Relaxed structures: NbSSe

Biaxial strain was applied to a sheet of NbSSe in its plane. Positive strain is tensile. Only the atoms relaxed in the strained cells.

A sheet of NbSSe, -1% biaxial strain in its plane, relaxed in PBE (Quantum ESPRESSO):
3
Lattice="3.3771 0 0 -1.6886 2.9247 0 0 0 16.245" pbc="T T F"
S 1.689 0.975 6.495
Nb 0 0 8.008
Se 1.689 0.975 9.75

A sheet of NbSSe, -0.5% biaxial strain in its plane, relaxed in PBE (Quantum ESPRESSO):
3
Lattice="3.3942 0 0 -1.6971 2.9394 0 0 0 16.245" pbc="T T F"
S 1.697 0.98 6.501
Nb 0 0 8.008
Se 1.697 0.98 9.744

A sheet of NbSSe, +0.5% biaxial strain in its plane, relaxed in PBE (Quantum ESPRESSO):
3
Lattice="3.4283 0 0 -1.7141 2.969 0 0 0 16.245" pbc="T T F"
S 1.714 0.99 6.512
Nb 0 0 8.007
Se 1.714 0.99 9.734

A sheet of NbSSe, +1% biaxial strain in its plane, relaxed in PBE (Quantum ESPRESSO):
3
Lattice="3.4454 0 0 -1.7227 2.9838 0 0 0 16.245" pbc="T T F"
S 1.723 0.995 6.518
Nb 0 0 8.006
Se 1.723 0.995 9.729
